Crystal record: CaSiAs2 (I-42d)

This crystal was modelled from MgSiAs2 (I-42d) by replacing Mg by Ca.

Structure relaxed by HSE06 in the program VASP. Relaxed separately: r2SCAN (VASP) and the machine-learned potential PET-MAD-S 1.6+D3(BJ).

Computing times, on virtual CPUs of a shared Intel Xeon server
Method | k-points | One run
HSE06 (VASP) | 4×4×4 | not given
r2SCAN (VASP) | 6×6×6 | not given
rSCAN (GPAW) | 6×6×6 | 5.9 min on 2 CPUs
TM (VASP) | 6×6×6 | not given
DD-RSH-CAM (VASP) | 3×3×3 | not given
PET-MAD-S 1.6+D3(BJ) | n/a | under 1 s on 1 CPU
One run is the wall time to compute the 8-atom cell from scratch, at fixed geometry with those k-points, plus any analysis of its bands, orbitals and charges, which differs between methods. One run of DD-RSH-CAM (VASP) leaves out the run for its permittivity. Semilocal runs correct the energies, forces and stresses of HSE06 (VASP) for a coarse k-mesh, and a single run's time leaves them out.

The cell's proportions changed by 53% as it relaxed. A machine-learned potential finds that this structure, once disturbed, distorts and gains at least 23 meV per atom.

Property | HSE06 | r2SCAN | PET-MAD-S 1.6+D3(BJ)
Band gap (eV) | 1.59 | 1.24 | n/a
Formation energy (eV/atom) | −0.661 | −0.698 | −0.712
Volume per atom (Å³) | 24.15 | 24.18 | 23.55
Harmonic-mean electron mass (m_e) | n/a | 0.463 | n/a
Harmonic-mean hole mass (m_e) | n/a | 0.32 | n/a
Highest TO phonon at Γ (cm⁻¹) | n/a | n/a | 423

In HSE06 the gap is indirect; the valence edge is mainly As p. PBEsol in the program VASP disagrees on the band gap, giving 0.66 eV. TM typically makes a semiconductor's gap 1.0 eV too narrow. TM in the program VASP disagrees on the band gap, giving 0.75 eV.

At 0 K, PBEsol in the program VASP finds it unstable against strain.

data_CaSiAs2
_symmetry_space_group_name_H-M 'I-42d'
_symmetry_Int_Tables_number 122
_cell_length_a 6.816
_cell_length_b 6.816
_cell_length_c 8.318
_cell_angle_alpha 90
_cell_angle_beta 90
_cell_angle_gamma 90
loop_
_atom_site_label
_atom_site_fract_x
_atom_site_fract_y
_atom_site_fract_z
Ca1 0 0 0
Si1 0 0 0.5
As1 0.25 0.1769 0.375

Ca has 4 As at 2.97 Å; Si has 4 As at 2.33 Å.